Relaxed structures: MnFe2

Biaxial strain was applied to MnFe2 in the (100) plane. Positive strain is tensile. The atoms and the rest of the lattice relaxed, so that the only stress is the imposed one.

MnFe2 (Cmme), +0.8% biaxial strain in the (100) plane, spin-polarized, relaxed in PBEsol (VASP):
{"group": "Cmme", "cell": {"a": 2.744, "b": 3.952, "c": 11.961}, "sites": [["Fe", "4g", 0, 0.25, 0.416], ["Fe", "4g", 0, 0.25, 0.7516], ["Mn", "4g", 0, 0.25, 0.0808]]}

MnFe2 (Cmme), +1.6% biaxial strain in the (100) plane, spin-polarized, relaxed in PBEsol (VASP):
{"group": "Cmme", "cell": {"a": 2.721, "b": 3.984, "c": 12.056}, "sites": [["Fe", "4g", 0, 0.25, 0.416], ["Fe", "4g", 0, 0.25, 0.7516], ["Mn", "4g", 0, 0.25, 0.0807]]}

MnFe2 (Cmme), +2.4% biaxial strain in the (100) plane, spin-polarized, relaxed in PBEsol (VASP):
{"group": "Cmme", "cell": {"a": 2.701, "b": 4.015, "c": 12.151}, "sites": [["Fe", "4g", 0, 0.25, 0.416], ["Fe", "4g", 0, 0.25, 0.7518], ["Mn", "4g", 0, 0.25, 0.0806]]}

MnFe2 (Cmme), +2.4% biaxial strain in the (100) plane, other dimensions held, spin-polarized, relaxed in PBEsol (VASP):
{"group": "Cmme", "cell": {"a": 2.77, "b": 4.015, "c": 12.151}, "sites": [["Fe", "4g", 0, 0.25, 0.4158], ["Fe", "4g", 0, 0.25, 0.7523], ["Mn", "4g", 0, 0.25, 0.0801]]}
